ZnSnBi2 (Fm-3m)

This crystal was derived from CdSnBi2 (Fm-3m) by replacing Cd by Zn.

Method
Structure relaxed by r2SCAN in the program VASP. Also run on that structure: the hybrid HSE06 (VASP). Relaxed separately: PBEsol (VASP) and the machine-learned potential MACE-MPA-0.

Computing times, on virtual CPUs of a shared Intel Xeon server
Method | k-points | One run
r2SCAN (VASP) | 8×8×8 | not given
r2SCAN (GPAW) | 8×8×8 | 3 min on 2 CPUs
PBEsol (VASP) | 8×8×8 | not given
HLE17 (VASP) | 8×8×8 | not given
HSE06 (VASP) | 6×6×6 | not given
MACE-MPA-0 | n/a | under 1 s on 1 CPU
One run is the wall time to compute the 4-atom cell from scratch, at fixed geometry with those k-points, plus any analysis of its bands, orbitals and charges, which differs between methods. HSE06 (VASP) takes its exact exchange from every second k-point along each axis.

A machine-learned potential finds that this structure, once disturbed, distorts and gains at least 61 meV per atom. The Fermi velocity is from interpolated bands, which at times puts it 10 to 20% too low. HSE06 tends to make a metal's bands too wide and its moments too large, so a GGA is often nearer to measurement. The density of states is a broadened average over interpolated bands, and can be 20% or more from the value at the Fermi level itself.

Structure
The crystal is cubic (Fm-3m). Its primitive cell in JSON:
{"lattice_angstrom": [[0.0, 3.7876, 3.7876], [3.7876, 0.0, 3.7876], [3.7876, 3.7876, 0.0]], "species": ["Zn", "Sn", "Bi", "Bi"], "fractional": [[0.0, 0.0, 0.0], [0.5, 0.5, 0.5], [0.25, 0.25, 0.25], [0.75, 0.75, 0.75]]}

Stability
At 0 K, MACE-MPA-0 finds almost no stiffness against one strain. In r2SCAN it is unstable against its elements.

Properties
Property | Method and value
Formation energy (eV/atom) | r2SCAN gives 0.311, PBEsol gives 0.163, MACE-MPA-0 gives 0.161
Volume per atom (Å³) | r2SCAN gives 27.17, PBEsol gives 26.21, MACE-MPA-0 gives 27.25
Density of states at E_F (states/eV per atom) | r2SCAN gives 0.58, HSE06 gives 0.54, PBEsol gives 0.61
Mean Fermi velocity (10⁵ m/s) | r2SCAN gives 8.8, HSE06 gives 9.8, PBEsol gives 8.5

It has no band gap in r2SCAN. It has none in HSE06 either.